Relaxed structures: InGaTe2

One point defect at a time was put into InGaTe2: Ga vacancy; In vacancy. The perfect cell has 28 atoms. Its lattice was held, and the atoms relaxed.

InGaTe2 (R-3m), relaxed in LDA (GPAW):
{"group": "R-3m", "cell": {"a": 4.175, "c": 20.546}, "sites": [["Ga", "3a", 0, 0, 0], ["In", "3b", 0, 0, 0.5], ["Te", "6c", 0, 0, 0.254]]}

A neutral Ga vacancy in InGaTe2 (R-3m), 28-atom cell, relaxed in LDA (GPAW):
{"group": "R-3", "cell": {"a": 11.045, "c": 20.546}, "sites": [["Ga", "18f", 0.054, 0.2439, 0.6671], ["In", "3b", 0, 0, 0.5], ["In", "18f", 0.0397, 0.2386, 0.1692], ["Te", "6c", 0, 0, 0.254], ["Te", "18f", 0.0447, 0.2336, 0.9205], ["Te", "18f", 0.047, 0.2387, 0.4128]]}

A neutral In vacancy in InGaTe2 (R-3m), 28-atom cell, relaxed in LDA (GPAW):
{"group": "R-3", "cell": {"a": 11.045, "c": 20.546}, "sites": [["Ga", "3a", 0, 0, 0], ["Ga", "18f", 0.0335, 0.2399, 0.6709], ["In", "18f", 0.0555, 0.2454, 0.1673], ["Te", "6c", 0, 0, 0.2532], ["Te", "18f", 0.044, 0.229, 0.4131], ["Te", "18f", 0.0492, 0.2395, 0.9208]]}
